Computed properties of Cs3RbAu2P2 (Pm)

This crystal was modelled from Cs3RbAu2Sb2 (Pm) by replacing Sb by P.

Method
Our DFT code relaxed the cell in r2SCAN, with our DFT code's soft PAW datasets, plane waves to 500 eV, Gaussian smearing of 0.02 eV. That geometry also served for the hybrid HSE06 (our DFT code) and the hybrid revM11 (VASP). A copy was also relaxed with PBEsol (our DFT code).

Computing times, on virtual CPUs of a shared AMD EPYC server
Method | k-points | One run
r2SCAN (our DFT code) | 4×4×4 | 93 s on 1 CPU
PBEsol (our DFT code) | 4×4×4 | 39 s on 1 CPU
r2SCAN+SOC (our DFT code) | 4×4×4 | 89 s on 2 CPUs
revM11 (VASP) | 2×2×2 | not given
HSE06 (our DFT code) | 2×2×2 | 47 s on 1 CPU
One run is the wall time to compute the 8-atom cell from scratch, at fixed geometry with those k-points, plus any analysis of its bands, orbitals and charges, which differs between methods.

The formation energy's elemental references include orthorhombic P. revM11 is a long-range-corrected hybrid meta-GGA of the Minnesota family, which was fitted to molecules and leaves out a solid's screening. revM11 typically makes a semiconductor's gap 4.3 eV too wide.

Properties
Property | Method and value
Band gap (eV) | r2SCAN gives 0.95, HSE06 gives 1.34, PBEsol gives 0.63, revM11 gives 5.41
Formation energy (eV/atom) | r2SCAN gives −0.578, PBEsol gives −0.462
Volume per atom (Å³) | r2SCAN gives 34.33, PBEsol gives 32.60
Bulk modulus (GPa) | PBEsol gives 20
Harmonic-mean electron mass (m_e) | r2SCAN gives 0.417, PBEsol gives 0.375
Harmonic-mean hole mass (m_e) | r2SCAN gives 1.02, PBEsol gives 0.91
Shear modulus (GPa) | PBEsol gives 7
Debye temperature from elasticity (K) | PBEsol gives 113

In r2SCAN the gap is indirect. Local-orbital PBEsol+D3(BJ) in the program SIESTA disagrees on the volume per atom, giving 29.52 Å³. The machine-learned potential MACE-MPA-0 has no result, as it relaxes the crystal to another structure.

Stability
At 0 K, r2SCAN finds no imaginary vibration at the zone centre.

Structure
The crystal is monoclinic (Pm). Its primitive cell in extended XYZ format, in Å:
8
Lattice="6.5023 0 -0.0337 0 6.6488 0 -2.2393 0 6.3651" pbc="T T T"
Rb 1.252 3.324 2.111
P 0.46 0 3.802
P 4.408 3.324 0.45
Cs 0.186 0 0.061
Cs 3.664 0 2.184
Cs 4.764 3.324 4.196
Au 1.359 1.661 5.285
Au 1.359 4.988 5.285